Relaxed structures: CaHfO3

In CaHfO3, every Hf atom was replaced by Si, Ti, Ge or Zr. Each began in the structure of CaHfO3, and the atoms and the lattice relaxed within its symmetry.

CaSiO3 (Pnma), relaxed in LDA (VASP):
{"group": "Pnma", "cell": {"a": 5.013, "b": 7.064, "c": 5.036}, "sites": [["Ca", "4c", 0.0036, 0.25, 0.9989], ["O", "4c", 0.0006, 0.75, 0.5396], ["O", "8d", 0.2445, 0.5204, 0.2445], ["Si", "4b", 0, 0, 0.5]]}

CaTiO3 (Pnma), relaxed in LDA (VASP):
{"group": "Pnma", "cell": {"a": 5.398, "b": 7.527, "c": 5.288}, "sites": [["Ca", "4c", 0.0463, 0.25, 0.9899], ["O", "4c", 0.0206, 0.75, 0.5808], ["O", "8d", 0.2084, 0.5425, 0.2076], ["Ti", "4b", 0, 0, 0.5]]}

CaGeO3 (Pnma), relaxed in LDA (VASP):
{"group": "Pnma", "cell": {"a": 5.257, "b": 7.387, "c": 5.213}, "sites": [["Ca", "4c", 0.041, 0.25, 0.9911], ["Ge", "4b", 0, 0, 0.5], ["O", "4c", 0.0144, 0.75, 0.5734], ["O", "8d", 0.2118, 0.5382, 0.2106]]}

CaZrO3 (Pnma), relaxed in LDA (VASP):
{"group": "Pnma", "cell": {"a": 5.709, "b": 7.907, "c": 5.504}, "sites": [["Ca", "4c", 0.0542, 0.25, 0.9848], ["O", "4c", 0.044, 0.75, 0.612], ["O", "8d", 0.1996, 0.5598, 0.1968], ["Zr", "4b", 0, 0, 0.5]]}

CaGeO3 (Pnma), held on the lattice of CaHfO3, relaxed in LDA (VASP):
{"group": "Pnma", "cell": {"a": 5.662, "b": 7.849, "c": 5.473}, "sites": [["Ca", "4c", 0.0561, 0.25, 0.9871], ["Ge", "4b", 0, 0, 0.5], ["O", "4c", 0.0188, 0.75, 0.5752], ["O", "8d", 0.2039, 0.5397, 0.2197]]}
